Relaxed structures: TaCo2Ag

In TaCo2Ag, every Ta atom was replaced by Ni or Ir. Each began in the structure of TaCo2Ag, and the atoms and the lattice relaxed within its symmetry.

TaCo2Ag (P4/mmm), relaxed in PBEsol (GPAW):
{"group": "P4/mmm", "cell": {"a": 3.955, "c": 3.366}, "sites": [["Ag", "1c", 0.5, 0.5, 0], ["Co", "2e", 0, 0.5, 0.5], ["Ta", "1a", 0, 0, 0]]}

TaCo2Ag (P4/mmm), relaxed in vdW-DF-cx (SIESTA):
{"group": "P4/mmm", "cell": {"a": 3.989, "c": 3.331}, "sites": [["Ag", "1c", 0.5, 0.5, 0], ["Co", "2e", 0, 0.5, 0.5], ["Ta", "1a", 0, 0, 0]]}

NiCo2Ag (P4/mmm), spin-polarized, relaxed in PBE (VASP):
{"group": "P4/mmm", "cell": {"a": 3.632, "c": 3.825}, "sites": [["Ag", "1c", 0.5, 0.5, 0], ["Co", "2e", 0, 0.5, 0.5], ["Ni", "1a", 0, 0, 0]]}

IrCo2Ag (P4/mmm), spin-polarized, unstable to distortion according to a learned potential, relaxed in PBEsol (GPAW):
{"group": "P4/mmm", "cell": {"a": 3.817, "c": 3.579}, "sites": [["Ag", "1c", 0.5, 0.5, 0], ["Co", "2e", 0, 0.5, 0.5], ["Ir", "1a", 0, 0, 0]]}

IrCo2Ag (P4/mmm), spin-polarized, unstable to distortion according to a learned potential, relaxed in vdW-DF-cx (SIESTA):
{"group": "P4/mmm", "cell": {"a": 3.857, "c": 3.522}, "sites": [["Ag", "1c", 0.5, 0.5, 0], ["Co", "2e", 0, 0.5, 0.5], ["Ir", "1a", 0, 0, 0]]}

IrCo2Ag (P4/mmm), held on the lattice of TaCo2Ag, spin-polarized, relaxed in PBE (VASP):
{"group": "P4/mmm", "cell": {"a": 4.019, "c": 3.38}, "sites": [["Ag", "1c", 0.5, 0.5, 0], ["Co", "2e", 0, 0.5, 0.5], ["Ir", "1a", 0, 0, 0]]}
